Relaxed structures: YVO4

In YVO4, every V atom was replaced by Nb or Ta. Each began in the structure of YVO4, and the atoms and the lattice relaxed within its symmetry.

YTaO4 (I41/amd), held on the lattice of YVO4, relaxed in r2SCAN (VASP):
{"group": "I4_1/amd", "origin": 2, "cell": {"a": 7.131, "c": 6.297}, "sites": [["O", "16h", 0, 0.0539, 0.6897], ["Ta", "4a", 0, 0.25, 0.875], ["Y", "4b", 0, 0.25, 0.375]]}

YTaO4 (I41/amd), held on the lattice of YVO4, relaxed in PBEsol (VASP):
{"group": "I4_1/amd", "origin": 2, "cell": {"a": 7.108, "c": 6.246}, "sites": [["O", "16h", 0, 0.0534, 0.6882], ["Ta", "4a", 0, 0.25, 0.875], ["Y", "4b", 0, 0.25, 0.375]]}
